YNi4SnAl2 (R-3m)

This crystal was built from YNi4GaAl2 (R-3m) by replacing Ga by Sn.

How was it computed?
Our DFT code relaxed the cell in r2SCAN, with our DFT code's soft PAW datasets, plane waves to 500 eV, Gaussian smearing of 0.1 eV. A copy was also relaxed with the hybrid HSE06 (our DFT code) and PBEsol (our DFT code).

Computing times, on virtual CPUs of a shared AMD EPYC server
Method | k-points | One run
r2SCAN (our DFT code) | 11×11×11 | 2 min on 1 CPU
PBEsol (our DFT code) | 11×11×11 | 69 s on 1 CPU
r2SCAN (our DFT code, second run) | 11×11×11 | 78 s on 1 CPU
HSE06 (our DFT code) | 9×9×9 | 50 s on 12 CPUs
One run is the wall time to compute the 8-atom cell from scratch, at fixed geometry with those k-points, plus any analysis of its bands, orbitals and charges, which differs between methods.

The properties listed below are for a state with no moment on Ni. HSE06 tends to make a metal's bands too wide and its moments too large, so a GGA is often nearer to measurement. The density of states is a broadened average over interpolated bands, and can be 20% or more from the value at the Fermi level itself.

Where are the atoms?
The crystal is trigonal (R-3m). Its primitive cell in JSON:
{"lattice_angstrom": [[-4.064, 0.0, 0.0], [2.032, -3.5195, 0.0], [2.032, 1.1732, 8.7068]], "species": ["Al", "Al", "Ni", "Ni", "Ni", "Ni", "Sn", "Y"], "fractional": [[0.4982, 0.2491, 0.7473], [0.5018, 0.7509, 0.2527], [0.2305, 0.1152, 0.3457], [0.7695, 0.8848, 0.6543], [0.8082, 0.4041, 0.2122], [0.1918, 0.5959, 0.7878], [0.0, 0.5, 0.5], [0.0, 0.0, 0.0]]}

What does the calculation predict?
Property | r2SCAN | HSE06 | PBEsol
Formation energy (eV/atom) | −0.399 | −0.458 | −0.435
Volume per atom (Å³) | 15.57 | 15.39 | 15.23
Bulk modulus (GPa) | 95 | 106 | 105
Density of states at E_F (states/eV per atom) | 0.63 | 0.47 | 0.64
Shear modulus (GPa) | 39 | n/a | 42
Debye temperature from elasticity (K) | 324 | n/a | 337

It has no band gap in r2SCAN. It has none in HSE06 either. VdW-DF2 in the program VASP disagrees on the volume per atom, giving 17.23 Å³.

What is known of its stability?
At 0 K, PBEsol finds no imaginary vibration at the zone centre.